Relaxed structures from a DFT study of Gd on Y's site in YOF (R-3m)

They can include metastable forms and reference structures, such as a clean host or a free molecule. Learned potentials proposed many of the starting structures, and made any amorphous part.

A periodic cell (F22GdO22Y21, charge +1, net moment 1 μB), relaxed in DD-RSH-CAM:
66
Lattice="7.5924 -6.5752 0 -7.5924 -2.1917 6.2998 -1.8981 -7.6711 -6.2998" pbc="T T T"
F -0.005 -8.763 -5.642
Y 1.845 -9.836 -4.709
Y -1.912 -9.868 -4.572
Y 3.763 -13.143 -4.539
O 0.024 -10.938 -3.982
O -1.898 -7.675 -4.029
O 1.886 -7.695 -3.992
O 3.647 -10.875 -3.88
O -0.023 -13.177 -2.302
O -5.717 -9.852 -2.3
O -1.915 -9.921 -2.306
O 1.996 -9.916 -2.294
O 5.706 -9.879 -2.279
O -3.79 -6.578 -2.286
O 0.036 -6.533 -2.302
Y -3.818 -10.958 -1.758
Y -0.087 -11.055 -1.73
Y -5.707 -7.675 -1.733
Gd -1.871 -7.704 -1.738
Y 5.689 -7.669 -1.732
Y 1.932 -7.555 -1.741
Y 0.027 -4.353 -1.747
Y 3.906 -11.023 -1.634
F 0.182 -8.873 -0.842
F -1.9 -12.077 -0.699
F -5.704 -12.047 -0.708
F 1.874 -12.029 -0.693
F -3.819 -8.786 -0.678
F 3.766 -8.767 -0.698
F -7.64 -8.744 -0.669
F -1.866 -5.479 -0.652
F 1.921 -5.466 -0.704
F -0.005 -2.186 -0.692
F -3.802 -10.984 0.672
F -0.047 -10.951 0.69
F -5.706 -7.675 0.688
F -1.832 -7.731 0.681
F 5.673 -7.666 0.694
F 1.882 -7.64 0.685
F -3.792 -4.392 0.692
F 0.031 -4.376 0.703
F 3.805 -4.367 0.673
F -1.994 -14.194 0.767
Y -3.794 -8.778 1.728
Y 0.002 -8.778 1.749
Y 3.787 -8.757 1.738
Y -7.604 -8.741 1.736
Y -5.699 -5.483 1.732
Y 1.893 -5.481 1.745
Y -1.923 -12.036 1.772
Y -1.881 -5.483 1.755
O -1.912 -9.872 2.315
O 1.892 -9.863 2.28
O -7.603 -6.553 2.292
O -3.779 -6.588 2.268
O -0.002 -6.583 2.31
O 3.79 -6.565 2.306
O -1.913 -3.286 2.288
O -0.01 -8.779 3.987
O -3.79 -8.745 3.989
O -5.682 -5.468 3.985
O -1.905 -5.474 4
Y -3.784 -6.565 4.531
Y -5.711 -3.278 4.535
Y -0.026 -6.598 4.563
F -1.899 -7.674 5.606
